Relaxed structures: MgZnO2

Biaxial strain was applied to MgZnO2 in the (001) plane. Positive strain is tensile. Indices refer to the conventional cell of the ordered crystal (Cm). On the hexagonal axes of the simpler crystal in which Mg and Zn aren't told apart, (001) is of the type {0001}. The atoms and the rest of the lattice relaxed, so that the only stress is the imposed one.

MgZnO2 (Cm), -1% biaxial strain in the (001) plane, relaxed in PBEsol (VASP):
{"group": "Cm", "cell": {"a": 16.698, "b": 3.235, "c": 5.22, "beta": 90.0}, "sites": [["Mg", "2a", 0.0566, 0.5, 0], ["Mg", "2a", 0.3887, 0.5, 0.9977], ["Mg", "2a", 0.4438, 0, 0.4946], ["O", "2a", 0.0549, 0.5, 0.621], ["O", "2a", 0.1102, 0, 0.1204], ["O", "2a", 0.2225, 0, 0.6234], ["O", "2a", 0.2778, 0.5, 0.1217], ["O", "2a", 0.39, 0.5, 0.6189], ["O", "2a", 0.4444, 0, 0.116], ["Zn", "2a", 0.1112, 0, 0.4992], ["Zn", "2a", 0.2217, 0, 0.0041], ["Zn", "2a", 0.2781, 0.5, 0.5012]]}

MgZnO2 (Cm), -2% biaxial strain in the (001) plane, relaxed in PBEsol (VASP):
{"group": "Cm", "cell": {"a": 16.53, "b": 3.203, "c": 5.272, "beta": 90.0}, "sites": [["Mg", "2a", 0.0562, 0.5, 0.5079], ["Mg", "2a", 0.1113, 0, 0.0048], ["Mg", "2a", 0.4434, 0, 0.0022], ["O", "2a", 0.0555, 0.5, 0.8819], ["O", "2a", 0.1099, 0, 0.3787], ["O", "2a", 0.2221, 0, 0.8757], ["O", "2a", 0.2775, 0.5, 0.3739], ["O", "2a", 0.3898, 0.5, 0.8771], ["O", "2a", 0.4452, 0, 0.3764], ["Zn", "2a", 0.2219, 0, 0.5013], ["Zn", "2a", 0.2783, 0.5, 0.9985], ["Zn", "2a", 0.3889, 0.5, 0.5034]]}

MgZnO2 (Cm), -3% biaxial strain in the (001) plane, relaxed in PBEsol (VASP):
{"group": "Cm", "cell": {"a": 16.361, "b": 3.17, "c": 5.322, "beta": 90.01}, "sites": [["Mg", "2a", 0.0562, 0.5, 0.5102], ["Mg", "2a", 0.1112, 0, 0.007], ["Mg", "2a", 0.4434, 0, 0.0042], ["O", "2a", 0.0555, 0.5, 0.8798], ["O", "2a", 0.1098, 0, 0.3764], ["O", "2a", 0.222, 0, 0.8733], ["O", "2a", 0.2776, 0.5, 0.3715], ["O", "2a", 0.3898, 0.5, 0.8747], ["O", "2a", 0.4453, 0, 0.3738], ["Zn", "2a", 0.2219, 0, 0.5039], ["Zn", "2a", 0.2782, 0.5, 0.0012], ["Zn", "2a", 0.3891, 0.5, 0.5058]]}

MgZnO2 (Cm), -3% biaxial strain in the (001) plane, other dimensions held, relaxed in PBEsol (VASP):
{"group": "Cm", "cell": {"a": 16.361, "b": 3.17, "c": 5.165, "beta": 90.01}, "sites": [["Mg", "2a", 0.0562, 0.5, 0.5067], ["Mg", "2a", 0.1111, 0, 0.0036], ["Mg", "2a", 0.4435, 0, 0.0012], ["O", "2a", 0.0555, 0.5, 0.8826], ["O", "2a", 0.1097, 0, 0.3793], ["O", "2a", 0.2218, 0, 0.8773], ["O", "2a", 0.2776, 0.5, 0.3756], ["O", "2a", 0.3899, 0.5, 0.8786], ["O", "2a", 0.4454, 0, 0.377], ["Zn", "2a", 0.2218, 0, 0.5003], ["Zn", "2a", 0.2783, 0.5, 0.9976], ["Zn", "2a", 0.3892, 0.5, 0.5021]]}
